Relaxed structures: TaNb4TiC3

One point defect at a time was put into TaNb4TiC3: C vacancy (next to 4 Nb and 2 Ti); Nb vacancy (site 2 of 4); Ta vacancy. The perfect cell has 36 atoms. Its lattice was held, and the atoms relaxed.

A neutral C vacancy (next to 4 Nb and 2 Ti) in TaNb4TiC3 (Cm), 36-atom cell, relaxed in r2SCAN:
35
Lattice="-0.1828 -6.2982 4.9615 0.1828 -6.2982 -4.9615 7.9809 1.5746 -0.297" pbc="T T T"
C 8.151 -4.725 -5.252
Nb 3.967 -6.302 -3.934
Ti 6.463 -4.611 -3.938
Nb 1.148 -4.728 -3.743
Nb 7.037 -9.46 -1.505
Nb 7.02 -6.3 -1.531
Nb 7.028 -3.134 -1.509
Nb 4.371 -1.651 -1.451
Nb 4.373 -7.852 -1.406
Nb 4.367 -4.744 -1.413
Ta 1.719 -9.448 -1.301
Ta 1.704 -6.297 -1.304
Ta 1.689 -3.143 -1.291
C 7.97 -7.868 -0.296
C 7.963 -4.731 -0.296
C 7.946 -1.569 -0.28
C 5.333 -9.413 -0.188
C 5.335 -6.299 -0.18
C 5.323 -3.183 -0.192
C 2.677 -11.022 -0.106
C 2.647 -7.866 -0.09
C 2.647 -4.731 -0.092
C 2.656 -1.575 -0.094
Ti 6.271 -7.857 0.966
Ti 6.26 -4.74 0.961
Ti 6.269 -1.685 1.02
Nb 3.625 -9.45 1.117
Nb 3.621 -6.298 1.124
Nb 3.619 -3.149 1.114
Nb 0.929 -7.873 1.228
Nb 0.923 -4.726 1.228
Nb 0.932 -1.569 1.211
Nb 6.736 -6.294 3.508
Nb 4.201 -4.647 3.51
Ta 1.542 -6.303 3.679

A neutral C vacancy (next to 4 Nb and 2 Ti) in TaNb4TiC3 (Cm), 36-atom cell, relaxed in PBEsol:
35
Lattice="-0.2298 -6.2765 4.9306 0.2298 -6.2765 -4.9306 7.8992 1.5691 -0.3737" pbc="T T T"
C 8.109 -4.71 -5.301
Ti 6.452 -4.608 -3.98
Nb 3.982 -6.28 -3.948
Nb 1.19 -4.715 -3.742
Nb 6.957 -9.421 -1.563
Nb 6.944 -6.279 -1.587
Nb 6.946 -3.128 -1.565
Nb 4.322 -1.641 -1.475
Nb 4.326 -7.825 -1.432
Nb 4.319 -4.728 -1.438
Ta 1.701 -9.418 -1.312
Ta 1.68 -6.276 -1.312
Ta 1.663 -3.129 -1.303
C 7.889 -7.843 -0.374
C 7.878 -4.714 -0.374
C 7.857 -1.561 -0.361
C 5.281 -9.381 -0.235
C 5.284 -6.277 -0.226
C 5.268 -3.172 -0.237
C 2.657 -10.989 -0.129
C 2.627 -7.839 -0.115
C 2.621 -4.712 -0.116
C 2.633 -1.568 -0.115
Ti 6.218 -7.831 0.901
Ti 6.207 -4.721 0.898
Ti 6.207 -1.669 0.948
Nb 3.595 -9.415 1.074
Nb 3.59 -6.275 1.08
Nb 3.584 -3.141 1.071
Nb 0.93 -7.846 1.195
Nb 0.917 -4.707 1.198
Nb 0.926 -1.563 1.185
Nb 6.597 -6.273 3.425
Nb 4.108 -4.636 3.454
Ta 1.466 -6.282 3.635

A neutral Nb vacancy (site 2 of 4) in TaNb4TiC3 (Cm), 36-atom cell, relaxed in r2SCAN:
35
Lattice="-0.1828 -6.2982 4.9615 0.1828 -6.2982 -4.9615 7.9809 1.5746 -0.297" pbc="T T T"
Ti 6.43 -4.685 -4.019
Nb 3.792 -6.294 -3.854
Nb 1.101 -4.747 -3.707
Nb 7.073 -9.424 -1.505
Nb 7.075 -3.173 -1.505
Nb 4.38 -7.829 -1.373
Nb 4.398 -4.777 -1.38
Nb 4.4 -1.58 -1.382
Ta 1.695 -9.441 -1.274
Ta 1.699 -6.301 -1.274
Ta 1.736 -3.151 -1.311
C 7.975 -1.583 -0.321
C 5.345 -9.429 -0.188
C 5.277 -6.305 -0.16
C 5.356 -3.169 -0.19
C 2.646 -11.005 -0.088
C 2.627 -7.872 -0.08
C 2.654 -4.732 -0.081
C 2.668 -1.584 -0.099
C 5.338 0.006 -0.146
C 0.008 -9.49 0
C 0.007 -6.251 0.004
Ti 6.277 -7.829 0.906
Ti 6.276 -4.78 0.91
Ti 6.257 -1.6 0.942
Nb 3.625 -9.437 1.12
Nb 3.652 -3.162 1.119
Nb 0.845 -7.873 1.175
Nb 3.579 -6.304 1.169
Nb 0.966 -1.576 1.176
Nb 0.912 -4.694 1.256
Nb 6.846 -6.299 3.436
Ta 1.553 -6.296 3.646
Nb 4.213 -4.718 3.571
C 7.79 -4.714 4.644

A neutral Nb vacancy (site 2 of 4) in TaNb4TiC3 (Cm), 36-atom cell, relaxed in PBEsol:
35
Lattice="-0.2298 -6.2765 4.9306 0.2298 -6.2765 -4.9306 7.8992 1.5691 -0.3737" pbc="T T T"
Ti 6.426 -4.685 -4.042
Nb 3.798 -6.273 -3.869
Nb 1.146 -4.73 -3.71
Nb 6.979 -9.394 -1.561
Nb 6.985 -3.159 -1.561
Nb 4.337 -7.803 -1.403
Nb 4.354 -4.756 -1.408
Nb 4.347 -1.574 -1.412
Ta 1.669 -9.405 -1.286
Ta 1.678 -6.281 -1.29
Ta 1.705 -3.144 -1.323
C 7.895 -7.877 -0.385
C 7.899 -4.669 -0.381
C 7.886 -1.579 -0.395
C 5.29 -9.4 -0.231
C 5.245 -6.282 -0.211
C 5.303 -3.154 -0.235
C 5.278 0.005 -0.192
C 2.617 -10.968 -0.114
C 2.609 -7.844 -0.106
C 2.634 -4.715 -0.112
C 2.639 -1.579 -0.127
Ti 6.222 -7.807 0.853
Ti 6.223 -4.756 0.855
Ti 6.206 -1.581 0.888
Nb 3.594 -9.408 1.074
Nb 3.553 -6.281 1.115
Nb 3.621 -3.145 1.072
Nb 0.955 -1.571 1.15
Nb 0.851 -7.846 1.151
Nb 0.921 -4.679 1.222
Nb 6.709 -6.278 3.355
Nb 4.111 -4.703 3.514
Ta 1.47 -6.275 3.603
C 7.652 -4.697 4.539

A neutral Ta vacancy in TaNb4TiC3 (Cm), 36-atom cell, relaxed in r2SCAN:
35
Lattice="-0.1828 -6.2982 4.9615 0.1828 -6.2982 -4.9615 7.9809 1.5746 -0.297" pbc="T T T"
Ti 6.444 -4.719 -4.003
Nb 3.842 -6.298 -3.889
Nb 1.09 -4.711 -3.741
Nb 7.034 -9.448 -1.512
Nb 7.038 -6.254 -1.493
Nb 7.064 -3.194 -1.509
Nb 4.333 -7.861 -1.375
Nb 4.35 -4.733 -1.378
Nb 4.394 -1.58 -1.415
Ta 1.748 -9.441 -1.286
Ta 1.759 -3.157 -1.286
C 7.961 -11.018 -0.294
C 7.914 -4.729 -0.259
C 5.328 -9.432 -0.187
C 5.315 -6.303 -0.185
C 5.344 -3.153 -0.189
C 5.347 -0.007 -0.189
C 2.653 -11.014 -0.095
C 2.668 -7.932 -0.081
C 2.676 -4.661 -0.077
C 2.659 -1.581 -0.098
C 0.001 -9.45 -0.006
C 0.019 -3.145 -0.008
Ti 6.256 -7.868 0.961
Ti 6.209 -4.729 1.002
Ti 6.29 -1.582 0.964
Nb 3.554 -6.298 1.071
Nb 3.629 -9.479 1.153
Nb 0.939 -7.823 1.164
Nb 0.943 -4.78 1.165
Nb 3.633 -3.113 1.153
Nb 0.918 -1.577 1.221
Nb 6.858 -6.306 3.452
Nb 4.204 -4.718 3.546
Ta 1.536 -6.3 3.659

A neutral Ta vacancy in TaNb4TiC3 (Cm), 36-atom cell, relaxed in PBEsol:
35
Lattice="-0.2298 -6.2765 4.9306 0.2298 -6.2765 -4.9306 7.8992 1.5691 -0.3737" pbc="T T T"
C 8.101 -4.705 -5.292
Ti 6.421 -4.702 -4.044
Nb 3.854 -6.278 -3.903
Nb 1.135 -4.7 -3.728
Nb 6.953 -9.414 -1.564
Nb 6.961 -6.231 -1.55
Nb 6.986 -3.182 -1.564
Nb 4.287 -7.832 -1.405
Nb 4.306 -4.719 -1.41
Nb 4.339 -1.575 -1.443
Ta 1.717 -9.412 -1.297
Ta 1.73 -3.141 -1.297
C 7.895 -7.848 -0.377
C 7.849 -4.711 -0.348
C 5.271 -9.4 -0.238
C 5.267 -6.28 -0.232
C 5.293 -3.142 -0.24
C 5.29 -0.007 -0.241
C 2.624 -10.975 -0.113
C 2.636 -7.892 -0.115
C 2.646 -4.656 -0.114
C 2.632 -1.577 -0.117
C 0.015 -3.135 -0.008
Ti 6.201 -7.842 0.894
Ti 6.16 -4.713 0.931
Ti 6.234 -1.575 0.895
Nb 3.525 -6.276 1.027
Nb 3.596 -9.443 1.1
Nb 0.937 -7.802 1.148
Nb 0.944 -4.758 1.147
Nb 3.607 -3.106 1.1
Nb 0.916 -1.57 1.201
Nb 6.729 -6.283 3.366
Nb 4.099 -4.704 3.486
Ta 1.458 -6.278 3.624
